Relaxed structures: GaB3N2P2

In GaB3N2P2, every P atom was replaced by As or Sb. Each began in the structure of GaB3N2P2, and the atoms and the lattice relaxed within its symmetry.

GaB3N2P2 (Imm2), relaxed in r2SCAN+D3(BJ) (VASP):
{"group": "Imm2", "cell": {"a": 3.004, "b": 13.992, "c": 5.135}, "sites": [["B", "2b", 0, 0.5, 0.349], ["B", "4d", 0, 0.2515, 0.9928], ["Ga", "2a", 0, 0, 0.3386], ["N", "2a", 0, 0, 0.7105], ["N", "2b", 0, 0.5, 0.627], ["P", "4d", 0, 0.2102, 0.328]]}

GaB3N2P2 (Imm2), relaxed in rev-vdW-DF2 (Quantum ESPRESSO):
{"group": "Imm2", "cell": {"a": 3.019, "b": 14.023, "c": 5.16}, "sites": [["B", "2b", 0, 0.5, 0.3507], ["B", "4d", 0, 0.2508, 0.9899], ["Ga", "2a", 0, 0, 0.3412], ["N", "2a", 0, 0, 0.7138], ["N", "2b", 0, 0.5, 0.6288], ["P", "4d", 0, 0.2095, 0.3261]]}

GaB3N2As2 (Imm2), relaxed in rev-vdW-DF2 (Quantum ESPRESSO):
{"group": "Imm2", "cell": {"a": 3.096, "b": 16.362, "c": 4.998}, "sites": [["As", "4d", 0, 0.1902, 0.3357], ["B", "2b", 0, 0.5, 0.3328], ["B", "4d", 0, 0.2612, 0.0139], ["Ga", "2a", 0, 0, 0.3209], ["N", "2a", 0, 0, 0.6969], ["N", "2b", 0, 0.5, 0.6167]]}

GaB3N2Sb2 (Imm2), unstable to distortion according to a learned potential, relaxed in rev-vdW-DF2 (Quantum ESPRESSO):
{"group": "Imm2", "cell": {"a": 2.922, "b": 18.785, "c": 4.865}, "sites": [["B", "2b", 0, 0.5, 0.3345], ["B", "4d", 0, 0.2147, 0.9174], ["Ga", "2a", 0, 0, 0.3322], ["N", "2a", 0, 0, 0.7048], ["N", "2b", 0, 0.5, 0.622], ["Sb", "4d", 0, 0.1831, 0.4192]]}

GaB3N2As2 (Imm2), held on the lattice of GaB3N2P2, relaxed in r2SCAN+D3(BJ) (VASP):
{"group": "Imm2", "cell": {"a": 3.004, "b": 13.998, "c": 5.134}, "sites": [["As", "4d", 0, 0.1931, 0.32], ["B", "2b", 0, 0.5, 0.3587], ["B", "4d", 0, 0.2503, 0.9811], ["Ga", "2a", 0, 0, 0.3484], ["N", "2a", 0, 0, 0.722], ["N", "2b", 0, 0.5, 0.6354]]}

GaB3N2As2 (Imm2), held on the lattice of GaB3N2P2, relaxed in rev-vdW-DF2 (Quantum ESPRESSO):
{"group": "Imm2", "cell": {"a": 3.019, "b": 14.024, "c": 5.16}, "sites": [["As", "4d", 0, 0.1928, 0.3116], ["B", "2b", 0, 0.5, 0.3695], ["B", "4d", 0, 0.2468, 0.9666], ["Ga", "2a", 0, 0, 0.3604], ["N", "2a", 0, 0, 0.7342], ["N", "2b", 0, 0.5, 0.6462]]}
